Relaxed structures: Hf5ZrN6

In Hf5ZrN6, every Zr atom was replaced by Ti, Nb or In. Each began in the structure of Hf5ZrN6, and the atoms and the lattice relaxed within its symmetry.

Hf5ZrN6 (C2/m), relaxed in r2SCAN (VASP):
{"group": "C2/m", "cell": {"a": 5.54, "b": 9.605, "c": 5.539, "beta": 109.45}, "sites": [["Hf", "2d", 0, 0.5, 0.5], ["Hf", "4g", 0, 0.334, 0], ["Hf", "4h", 0, 0.1651, 0.5], ["N", "4i", 0.2442, 0.5, 0.254], ["N", "8j", 0.2448, 0.3297, 0.7454], ["Zr", "2a", 0, 0, 0]]}

Hf5TiN6 (C2/m), relaxed in PBEsol (VASP):
{"group": "C2/m", "cell": {"a": 5.454, "b": 9.454, "c": 5.451, "beta": 109.47}, "sites": [["Hf", "2d", 0, 0.5, 0.5], ["Hf", "4g", 0, 0.3338, 0], ["Hf", "4h", 0, 0.1646, 0.5], ["N", "4i", 0.249, 0, 0.7515], ["N", "8j", 0.2486, 0.166, 0.2481], ["Ti", "2a", 0, 0, 0]]}

Hf5NbN6 (C2/m), relaxed in r2SCAN (VASP):
{"group": "C2/m", "cell": {"a": 5.521, "b": 9.551, "c": 5.488, "beta": 109.19}, "sites": [["Hf", "2d", 0, 0.5, 0.5], ["Hf", "4g", 0, 0.3339, 0], ["Hf", "4h", 0, 0.161, 0.5], ["N", "4i", 0.2402, 0.5, 0.2526], ["N", "8j", 0.2423, 0.3277, 0.7435], ["Nb", "2a", 0, 0, 0]]}

Hf5NbN6 (C2/m), relaxed in PBEsol (VASP):
{"group": "C2/m", "cell": {"a": 5.489, "b": 9.494, "c": 5.462, "beta": 109.25}, "sites": [["Hf", "2d", 0, 0.5, 0.5], ["Hf", "4g", 0, 0.3339, 0], ["Hf", "4h", 0, 0.1627, 0.5], ["N", "4i", 0.2439, 0.5, 0.2521], ["N", "8j", 0.2451, 0.3296, 0.7459], ["Nb", "2a", 0, 0, 0]]}

Hf5InN6 (C2/m), relaxed in PBEsol (VASP):
{"group": "C2/m", "cell": {"a": 5.533, "b": 9.614, "c": 5.528, "beta": 109.63}, "sites": [["Hf", "2d", 0, 0.5, 0.5], ["Hf", "4g", 0, 0.3329, 0], ["Hf", "4h", 0, 0.1642, 0.5], ["In", "2a", 0, 0, 0], ["N", "4i", 0.2494, 0, 0.7523], ["N", "8j", 0.2487, 0.3333, 0.7451]]}
